Crystal record: ZnTlAlSeS2Te (P1)

ZnTlAlSeS2Te was built from ZnGaAlSe3Te (P1) by replacing Ga by Tl, then replacing 66.7% of the Se by S in an ordered pattern.

How was it computed?
The DFT code relaxed the cell in HSE06, with the DFT code's soft PAW datasets, plane waves to 420 eV, Gaussian smearing of 0.02 eV, and energies, forces and stresses corrected to twice the k-points along each axis by r2SCAN's change. A copy was also relaxed with r2SCAN and the machine-learned potential PET-OMat-S.

Computing times, on virtual CPUs of a shared AMD EPYC server
Method | k-points | One run
HSE06 | 4×4×3 | 2.6 min on 1 CPU
r2SCAN | 5×5×4 | 1.8 min on 1 CPU
r2SCAN+rVV10 | 5×5×4 | 49 s on 1 CPU
DD-r2SCANH | 3×3×2 | 61 s on 1 CPU
PET-OMat-S | n/a | under 1 s on 1 CPU
One run is the wall time to compute the 7-atom cell from scratch, at fixed geometry with those k-points, plus any analysis of its bands, orbitals and charges, which differs between methods. One run of DD-r2SCANH leaves out the run for its permittivity. Semilocal runs correct the energies, forces and stresses of HSE06 for a coarse k-mesh, and a single run's time leaves them out.

Spin-orbit coupling is left out of the properties listed below, though the crystal holds Te and Tl. The formation energy's elemental references include the S8 molecule.

What does the calculation predict?
Band gap (eV): HSE06 gives 1.66, r2SCAN gives 1.08
Formation energy (eV/atom): HSE06 gives −0.653, r2SCAN gives −0.677, PET-OMat-S gives −0.544
Volume per atom (Å³): HSE06 gives 26.35, r2SCAN gives 26.26, PET-OMat-S gives 26.89
Bulk modulus (GPa): PET-OMat-S gives 31

In HSE06 the gap is direct. PBEsol in a DFT program disagrees on the band gap, giving 0.58 eV.

What is known of its stability?
At 0 K, HSE06 finds no imaginary vibration at the zone centre.

Where are the atoms?
The crystal is triclinic (P1). Its primitive cell in JSON:
{"lattice_angstrom": [[-5.519, 0.0168, 0.003], [0.0883, -5.661, 0.061], [2.6224, 2.6239, 5.8748]], "species": ["Al", "Zn", "Tl", "S", "S", "Se", "Te"], "fractional": [[0.4813, 0.5255, 0.0004], [0.9928, 0.9928, 0.0029], [0.2262, 0.7475, 0.491], [0.1182, 0.6311, 0.78], [0.8228, 0.8646, 0.2232], [0.3832, 0.3559, 0.2396], [0.6426, 0.1707, 0.7294]]}